Relaxed structures: MgCu2SiS4

In MgCu2SiS4, one Mg atom in 4 was replaced by Sr or Lu. All runs used one cell of 32 atoms, in which the atoms and the lattice relaxed.

MgCu2SiS4 (Pmn21), relaxed in PBEsol (GPAW):
{"group": "Pmn2_1", "cell": {"a": 7.531, "b": 6.365, "c": 6.147}, "sites": [["Cu", "4b", 0.2478, 0.8221, 0.0006], ["Mg", "2a", 0, 0.6561, 0.4901], ["S", "2a", 0, 0.3017, 0.3418], ["S", "2a", 0, 0.6445, 0.8908], ["S", "4b", 0.2291, 0.1595, 0.8683], ["Si", "2a", 0, 0.3214, 0.9924]]}

MgCu2SiS4 (Pmn21), relaxed in SOGGA11 (VASP):
{"group": "Pmn2_1", "cell": {"a": 7.518, "b": 6.505, "c": 6.159}, "sites": [["Cu", "4b", 0.2362, 0.8066, 0.0103], ["Mg", "2a", 0, 0.6405, 0.4687], ["S", "2a", 0, 0.29, 0.3378], ["S", "2a", 0, 0.6217, 0.8765], ["S", "4b", 0.2302, 0.1506, 0.8791], ["Si", "2a", 0, 0.3115, 0.991]]}

Sr substituting for Mg in MgCu2SiS4 (Pmn21), 1 in 4, relaxed in r2SCAN (VASP):
32
Lattice="0 6.4041 6.2385 0 -6.2935 6.1241 7.766 -0.0553 -6.1813" pbc="T T T"
Cu 5.853 1.142 -3.049
S 5.776 -1.104 -2.368
Cu 5.794 -1.158 -0.053
Cu 1.935 -1.165 0.113
Mg 3.872 2.13 0.12
S 6.019 -5.313 0.78
S 1.747 1.035 0.837
S 6.023 0.999 0.801
S 3.912 -1.956 1.013
Cu 1.913 1.197 3.133
Cu 5.708 1.183 3.062
Mg 0 -2.327 3.154
Si 3.787 -1.999 3.163
Si 3.979 4.35 3.22
S 3.907 -4.048 3.769
S 1.99 -1.048 3.814
S 3.859 2.3 3.826
S 5.286 -0.859 4.083
S 0 2.046 4.083
S 2.481 5.49 4.14
Si 0 -4.354 6.111
Cu 1.972 -1.103 6.129
Si 0 2.084 6.198
Cu 5.831 -1.11 6.295
Mg 3.894 2.185 6.301
S 0 -2.274 6.444
S 0 4.113 6.897
S 1.743 1.054 6.982
S 3.854 -1.901 7.195
Sr 0 -1.454 9.147
Cu 2.058 1.238 9.243
S 0 1.745 10.206

Sr substituting for Mg in MgCu2SiS4 (Pmn21), 1 in 4, relaxed in PBEsol (GPAW):
32
Lattice="0 6.3714 6.2202 0 -6.2446 6.089 7.744 -0.0634 -6.1546" pbc="T T T"
Cu 5.846 1.154 -3.021
S 5.746 -1.062 -2.349
Cu 5.762 -1.154 -0.058
Cu 1.919 -1.165 0.126
Mg 3.863 2.106 0.127
S 5.996 -5.298 0.793
S 6.008 0.969 0.807
S 1.748 1.01 0.859
S 3.899 -1.929 0.99
Cu 1.898 1.218 3.133
Cu 5.693 1.172 3.053
Mg 0 -2.314 3.21
Si 3.789 -1.979 3.151
Si 3.955 4.329 3.217
S 3.894 -4.045 3.738
S 1.998 -0.999 3.805
S 3.85 2.263 3.803
S 0 2.092 4.046
S 5.315 -0.861 4.077
S 2.429 5.447 4.142
Si 0 -4.345 6.072
Cu 1.982 -1.09 6.096
Si 0 2.097 6.177
S 0 -2.24 6.319
Cu 5.825 -1.102 6.281
Mg 3.881 2.17 6.281
S 0 4.114 6.921
S 1.736 1.033 6.962
S 3.845 -1.866 7.145
Sr 0 -1.375 8.993
Cu 2.051 1.235 9.208
S 0 1.694 10.147

Sr substituting for Mg in MgCu2SiS4 (Pmn21), 1 in 4, relaxed in SOGGA11 (VASP):
32
Lattice="0 6.454 6.2207 0 -6.3499 6.1143 7.7842 -0.052 -6.1675" pbc="T T T"
Cu 5.795 1.242 -3.022
S 5.812 -1.051 -2.437
Cu 5.762 -1.241 -0.128
Cu 1.866 -1.249 0.103
Mg 3.886 2.182 0.223
S 6.056 0.944 0.744
S 6.035 -5.401 0.787
S 1.749 1.001 0.84
S 3.907 -1.924 1.037
Cu 5.675 1.263 3
Cu 1.99 1.294 3.146
Si 3.786 -1.958 3.187
Si 3.999 4.444 3.24
Mg 0 -2.507 3.38
S 1.973 -0.999 3.731
S 3.893 -3.999 3.828
S 3.891 2.403 3.882
S 5.297 -0.808 4.078
S 0 2.132 4.072
S 2.487 5.594 4.131
Cu 2.022 -1.189 6.04
Si 0 -4.495 6.077
S 0 -2.374 6.231
Si 0 2.099 6.187
Cu 5.919 -1.197 6.271
Mg 3.898 2.234 6.391
S 1.728 0.996 6.911
S 0 4.057 7.038
S 3.877 -1.872 7.205
Sr 0 -1.431 8.99
Cu 2.109 1.315 9.168
S 0 1.546 10.181

Lu substituting for Mg in MgCu2SiS4 (Pmn21), 1 in 4, spin-polarized, relaxed in r2SCAN (VASP):
32
Lattice="0 6.4063 6.0737 0 -6.4665 6.1365 7.6622 0.0301 -6.1051" pbc="T T T"
Cu 5.695 1.134 -3.054
S 5.657 -1.067 -2.268
Cu 5.787 -1.205 0.037
Cu 1.865 -1.118 -0.045
Mg 3.822 2.179 0.057
S 5.925 -5.379 0.807
S 5.866 1 0.789
S 1.737 1.058 0.775
S 3.788 -1.979 0.939
Mg 0 -2.236 2.985
Cu 5.73 1.213 3.047
Si 3.91 4.364 3.045
Si 3.752 -2.073 3.077
Cu 1.967 1.104 3.051
S 3.848 -4.113 3.738
S 3.814 2.324 3.706
S 2.005 -1.098 3.837
S 5.403 -0.939 3.847
S 2.259 5.497 3.815
S 0 1.781 4.003
Cu 1.875 -1.236 6.142
Cu 5.797 -1.148 6.061
Si 0 1.901 6.141
Si 0 -4.361 6.206
Mg 3.84 2.149 6.162
S 0 4.05 6.543
S 0 -2.336 6.94
S 1.796 0.97 6.894
S 3.874 -2.009 7.044
Cu 1.932 1.183 9.152
Lu 0 -2.179 9.66
S 0 1.959 10.118

Lu substituting for Mg in MgCu2SiS4 (Pmn21), 1 in 4, spin-polarized, relaxed in PBEsol (GPAW):
32
Lattice="0 6.3718 6.0451 0 -6.4319 6.108 7.6489 0.0301 -6.0765" pbc="T T T"
Cu 5.681 1.13 -3.036
S 5.652 -1.045 -2.237
Cu 1.873 -1.121 -0.057
Cu 5.791 -1.218 0.047
Mg 3.809 2.163 0.063
S 5.908 -5.378 0.814
S 1.741 1.024 0.783
S 5.845 0.971 0.787
S 3.783 -1.947 0.911
Mg 0 -2.215 2.95
Cu 1.968 1.1 3.04
Cu 5.722 1.233 3.026
Si 3.902 4.345 3.029
Si 3.747 -2.057 3.06
S 3.844 -4.109 3.713
S 3.805 2.293 3.682
S 1.997 -1.075 3.839
S 5.409 -0.909 3.817
S 2.24 5.493 3.786
S 0 1.762 3.956
Cu 5.775 -1.151 6.02
Cu 1.858 -1.248 6.124
Si 0 1.875 6.112
Mg 3.84 2.133 6.139
Si 0 -4.34 6.191
S 0 4.052 6.47
S 1.804 0.941 6.864
S 0 -2.312 6.958
S 3.866 -1.977 6.988
Cu 1.927 1.203 9.103
Lu 0 -2.165 9.674
S 0 1.942 10.06

Lu substituting for Mg in MgCu2SiS4 (Pmn21), 1 in 4, spin-polarized, relaxed in SOGGA11 (VASP):
32
Lattice="0 6.5112 6.0964 0 -6.5193 6.1035 7.6592 0.004 -6.1" pbc="T T T"
Cu 5.609 1.228 -3.094
S 5.669 -1.037 -2.323
Cu 1.838 -1.209 -0.075
Cu 5.87 -1.309 -0.025
Mg 3.826 2.305 0.226
S 5.909 -5.506 0.737
S 1.75 1.009 0.734
S 5.85 0.941 0.758
S 3.812 -1.9 0.95
Mg 0 -2.358 2.995
Cu 2.051 1.224 3.006
Cu 5.627 1.377 3.007
Si 3.763 -2.016 3.088
Si 3.896 4.5 3.085
S 3.869 -4.027 3.818
S 1.99 -1.041 3.777
S 5.431 -0.867 3.79
S 3.79 2.488 3.815
S 2.228 5.649 3.786
S 0 1.682 3.997
Cu 5.821 -1.213 6.025
Cu 1.789 -1.313 6.075
Si 0 1.856 6.138
Si 0 -4.457 6.179
Mg 3.833 2.301 6.326
S 0 4.016 6.525
S 1.809 0.937 6.858
S 0 -2.461 6.983
S 3.847 -1.904 7.05
Cu 2.032 1.373 9.107
Lu 0 -2.283 9.713
S 0 1.934 10.119
